Relaxed structures: AgAl

Films of AgAl with (001) faces were cut to different thicknesses. Each has the bulk's composition, and bare surfaces. The in-plane lattice was held at the bulk's, and all atoms relaxed.

AgAl (Fd-3m), relaxed in LDA (our DFT code):
{"group": "Fd-3m", "origin": 2, "cell": {"a": 7.955}, "sites": [["Ag", "16c", 0, 0, 0], ["Al", "16d", 0, 0, 0.5]]}

AgAl (Fd-3m), relaxed in r2SCAN+D4 (our DFT code):
{"group": "Fd-3m", "origin": 2, "cell": {"a": 8.044}, "sites": [["Ag", "16c", 0, 0, 0], ["Al", "16d", 0, 0, 0.5]]}

The (001) surface of AgAl (Fd-3m), 4.0 Å film, relaxed in r2SCAN (our DFT code):
8
Lattice="5.7138 0 0 0 5.7138 0 0 0 15.0088" pbc="T T F"
Al 1.393 0 6.547
Al 4.321 0 6.547
Ag 1.449 2.857 6.509
Ag 4.265 2.857 6.509
Ag 0 1.408 8.5
Al 2.857 1.464 8.462
Al 2.857 4.249 8.462
Ag 0 4.306 8.5

The (001) surface of AgAl (Fd-3m), 4.0 Å film, relaxed in PBEsol (VASP):
8
Lattice="5.6843 0 0 0 5.6843 0 0 0 15.0088" pbc="T T F"
Al 1.39 0 6.528
Al 4.294 0 6.528
Ag 1.445 2.842 6.53
Ag 4.239 2.842 6.53
Ag 0 1.397 8.479
Al 2.842 1.452 8.481
Al 2.842 4.232 8.481
Ag 0 4.288 8.479

The (001) surface of AgAl (Fd-3m), 4.0 Å film, relaxed in LDA (our DFT code):
8
Lattice="5.6253 0 0 0 5.6253 0 0 0 15.0088" pbc="T T F"
Al 1.382 0 6.525
Al 4.243 0 6.525
Ag 1.435 2.813 6.558
Ag 4.191 2.813 6.558
Ag 0 1.378 8.451
Al 2.813 1.431 8.484
Ag 0 4.247 8.451
Al 2.813 4.195 8.484

The (001) surface of AgAl (Fd-3m), 4.0 Å film, relaxed in r2SCAN+D4 (our DFT code):
8
Lattice="5.6882 0 0 0 5.6882 0 0 0 15.0088" pbc="T T F"
Al 1.388 0 6.544
Al 4.3 0 6.544
Ag 1.441 2.844 6.504
Ag 4.247 2.844 6.504
Ag 0 1.403 8.505
Al 2.844 1.456 8.465
Al 2.844 4.232 8.465
Ag 0 4.285 8.505

The (001) surface of AgAl (Fd-3m), 6.0 Å film, relaxed in r2SCAN (our DFT code):
12
Lattice="5.7138 0 0 0 5.7138 0 0 0 17.0176" pbc="T T F"
Al 1.44 0 6.476
Al 4.274 0 6.476
Ag 1.456 2.857 6.54
Ag 4.258 2.857 6.54
Ag 0 1.428 8.509
Al 2.857 1.428 8.509
Ag 0 4.285 8.509
Al 2.857 4.285 8.509
Ag 1.456 0 10.478
Ag 4.258 0 10.478
Al 1.44 2.857 10.541
Al 4.274 2.857 10.541

The (001) surface of AgAl (Fd-3m), 6.0 Å film, relaxed in PBEsol (VASP):
12
Lattice="5.6843 0 0 0 5.6843 0 0 0 17.0176" pbc="T T F"
Al 1.425 0 6.462
Al 4.259 0 6.462
Ag 1.448 2.842 6.566
Ag 4.236 2.842 6.566
Ag 0 1.421 8.509
Al 2.842 1.421 8.509
Ag 0 4.263 8.509
Al 2.842 4.263 8.509
Ag 1.448 0 10.451
Ag 4.236 0 10.451
Al 1.425 2.842 10.556
Al 4.259 2.842 10.556

The (001) surface of AgAl (Fd-3m), 6.0 Å film, relaxed in LDA (our DFT code):
12
Lattice="5.6253 0 0 0 5.6253 0 0 0 17.0176" pbc="T T F"
Al 1.409 0 6.473
Al 4.216 0 6.473
Ag 1.434 2.813 6.6
Ag 4.191 2.813 6.6
Ag 0 1.406 8.509
Al 2.813 1.406 8.509
Ag 0 4.219 8.509
Al 2.813 4.219 8.509
Ag 1.434 0 10.418
Ag 4.191 0 10.418
Al 1.409 2.813 10.544
Al 4.216 2.813 10.544

The (001) surface of AgAl (Fd-3m), 6.0 Å film, relaxed in r2SCAN+D4 (our DFT code):
12
Lattice="5.6882 0 0 0 5.6882 0 0 0 17.0176" pbc="T T F"
Al 1.432 0 6.477
Al 4.256 0 6.477
Ag 1.448 2.844 6.535
Ag 4.24 2.844 6.535
Ag 0 1.422 8.509
Al 2.844 1.422 8.509
Ag 0 4.266 8.509
Al 2.844 4.266 8.509
Ag 1.448 0 10.483
Ag 4.24 0 10.483
Al 1.432 2.844 10.541
Al 4.256 2.844 10.541

The (001) surface of AgAl (Fd-3m), 8.0 Å film, relaxed in r2SCAN (our DFT code):
16
Lattice="5.7138 0 0 0 5.7138 0 0 0 19.0265" pbc="T T F"
Al 1.471 0 6.485
Al 4.243 0 6.485
Ag 1.461 2.857 6.561
Ag 4.253 2.857 6.561
Ag 0 1.426 8.513
Al 2.857 1.419 8.51
Ag 0 4.288 8.513
Al 2.857 4.294 8.51
Ag 1.426 0 10.514
Ag 4.288 0 10.514
Al 1.419 2.857 10.516
Al 4.294 2.857 10.516
Al 0 1.471 12.541
Ag 2.857 1.461 12.466
Al 0 4.243 12.541
Ag 2.857 4.253 12.466

The (001) surface of AgAl (Fd-3m), 8.0 Å film, relaxed in PBEsol (VASP):
16
Lattice="5.6843 0 0 0 5.6843 0 0 0 19.0265" pbc="T T F"
Al 1.447 0 6.475
Al 4.237 0 6.475
Ag 1.451 2.842 6.589
Ag 4.234 2.842 6.589
Ag 0 1.417 8.525
Al 2.842 1.412 8.504
Ag 0 4.267 8.525
Al 2.842 4.273 8.504
Ag 1.417 0 10.501
Ag 4.267 0 10.501
Al 1.412 2.842 10.522
Al 4.273 2.842 10.522
Ag 2.842 1.451 12.437
Ag 2.842 4.234 12.437
Al 0 1.447 12.552
Al 0 4.237 12.552

The (001) surface of AgAl (Fd-3m), 8.0 Å film, relaxed in LDA (our DFT code):
16
Lattice="5.6253 0 0 0 5.6253 0 0 0 19.0265" pbc="T T F"
Al 1.43 0 6.492
Al 4.196 0 6.492
Ag 1.436 2.813 6.631
Ag 4.19 2.813 6.631
Ag 0 1.401 8.538
Al 2.813 1.393 8.509
Ag 0 4.224 8.538
Al 2.813 4.232 8.509
Ag 1.401 0 10.488
Ag 4.224 0 10.488
Al 1.393 2.813 10.517
Al 4.232 2.813 10.517
Ag 2.813 1.436 12.395
Ag 2.813 4.19 12.395
Al 0 1.43 12.535
Al 0 4.196 12.535

The (001) surface of AgAl (Fd-3m), 8.0 Å film, relaxed in r2SCAN+D4 (our DFT code):
16
Lattice="5.6882 0 0 0 5.6882 0 0 0 19.0265" pbc="T T F"
Al 1.459 0 6.48
Al 4.229 0 6.48
Ag 1.453 2.844 6.557
Ag 4.235 2.844 6.557
Ag 0 1.421 8.516
Al 2.844 1.412 8.507
Ag 0 4.268 8.516
Al 2.844 4.277 8.507
Ag 1.421 0 10.51
Ag 4.268 0 10.51
Al 1.412 2.844 10.52
Al 4.277 2.844 10.52
Al 0 1.459 12.547
Ag 2.844 1.453 12.47
Al 0 4.229 12.547
Ag 2.844 4.235 12.47

The (001) surface of AgAl (Fd-3m), 10.0 Å film, relaxed in r2SCAN (our DFT code):
20
Lattice="5.7138 0 0 0 5.7138 0 0 0 21.0353" pbc="T T F"
Al 1.439 0 6.495
Al 4.275 0 6.495
Ag 1.456 2.857 6.533
Ag 4.257 2.857 6.533
Ag 0 1.436 8.533
Al 2.857 1.428 8.495
Ag 0 4.278 8.533
Al 2.857 4.286 8.495
Ag 1.428 0 10.518
Ag 4.285 0 10.518
Al 1.428 2.857 10.518
Al 4.285 2.857 10.518
Al 0 1.428 12.54
Ag 2.857 1.436 12.502
Al 0 4.286 12.54
Ag 2.857 4.278 12.502
Al 1.418 0 14.54
Al 4.295 0 14.54
Ag 1.4 2.857 14.502
Ag 4.313 2.857 14.502

The (001) surface of AgAl (Fd-3m), 10.0 Å film, relaxed in PBEsol (VASP):
20
Lattice="5.6843 0 0 0 5.6843 0 0 0 21.0353" pbc="T T F"
Al 1.421 0 6.472
Al 4.263 0 6.472
Ag 1.447 2.842 6.567
Ag 4.237 2.842 6.567
Ag 0 1.425 8.548
Al 2.842 1.415 8.495
Ag 0 4.259 8.548
Al 2.842 4.269 8.495
Ag 1.421 0 10.518
Ag 4.263 0 10.518
Al 1.421 2.842 10.518
Al 4.263 2.842 10.518
Al 0 1.415 12.54
Ag 2.842 1.425 12.487
Al 0 4.269 12.54
Ag 2.842 4.259 12.487
Ag 1.395 2.842 14.468
Ag 4.289 2.842 14.468
Al 1.421 0 14.563
Al 4.264 0 14.563

The (001) surface of AgAl (Fd-3m), 10.0 Å film, relaxed in LDA (our DFT code):
20
Lattice="5.6253 0 0 0 5.6253 0 0 0 21.0353" pbc="T T F"
Al 1.406 0 6.498
Al 4.219 0 6.498
Ag 1.432 2.813 6.622
Ag 4.193 2.813 6.622
Al 2.813 1.398 8.51
Al 2.813 4.227 8.51
Ag 0 1.408 8.57
Ag 0 4.217 8.57
Ag 1.406 0 10.518
Ag 4.219 0 10.518
Al 1.406 2.813 10.518
Al 4.219 2.813 10.518
Al 0 1.398 12.526
Ag 2.813 1.408 12.465
Al 0 4.227 12.526
Ag 2.813 4.217 12.465
Ag 1.381 2.813 14.413
Ag 4.245 2.813 14.413
Al 1.407 0 14.538
Al 4.219 0 14.538

The (001) surface of AgAl (Fd-3m), 10.0 Å film, relaxed in r2SCAN+D4 (our DFT code):
20
Lattice="5.6882 0 0 0 5.6882 0 0 0 21.0353" pbc="T T F"
Al 1.433 0 6.496
Al 4.255 0 6.496
Ag 1.449 2.844 6.536
Ag 4.239 2.844 6.536
Ag 0 1.43 8.538
Al 2.844 1.421 8.499
Ag 0 4.258 8.538
Al 2.844 4.267 8.499
Ag 1.422 0 10.518
Ag 4.266 0 10.518
Al 1.422 2.844 10.518
Al 4.266 2.844 10.518
Al 0 1.421 12.536
Ag 2.844 1.43 12.497
Al 0 4.267 12.536
Ag 2.844 4.258 12.497
Al 1.411 0 14.54
Al 4.277 0 14.54
Ag 1.395 2.844 14.499
Ag 4.293 2.844 14.499
